Crystal record: LaIrInGa4 (P4/mmm)

LaIrInGa4 was derived from YIrInGa4 (P4/mmm) by replacing Y by La.

Method
Structure relaxed by PBEsol in the program VASP. Relaxed separately: the machine-learned potential SevenNet-l3i5.

Computing times, on virtual CPUs of a shared Intel Xeon server
Method | k-points | One run
PBEsol (VASP) | 9×9×6 | 50 s on 6 CPUs
r2SCAN (VASP) | 9×9×6 | 4.1 min on 2 CPUs
SevenNet-l3i5 | n/a | under 1 s on 1 CPU
One run is the wall time to compute the 7-atom cell from scratch, at fixed geometry with those k-points, plus any analysis of its bands, orbitals and charges, which differs between methods.

The density of states is a broadened average over interpolated bands, and can be 20% or more from the value at the Fermi level itself.

Structure
The crystal is tetragonal, P4/mmm (No. 123), with a = 4.467 Å, c = 6.957 Å. Its sites are Ga 4i (0, 1/2, 0.313); La 1a (0, 0, 0); In 1c (1/2, 1/2, 0); Ir 1b (0, 0, 1/2).

Properties
Formation energy (eV/atom): PBEsol gives −0.554, SevenNet-l3i5 gives −0.539
Volume per atom (Å³): PBEsol gives 19.83, SevenNet-l3i5 gives 20.61
Bulk modulus (GPa): SevenNet-l3i5 gives 82
Density of states at E_F (states/eV per atom): PBEsol gives 0.32

It has no band gap in PBEsol.

Stability
At 0 K, SevenNet-l3i5 finds it unstable, with imaginary vibration in a supercell of 56 atoms (down to 25i cm⁻¹).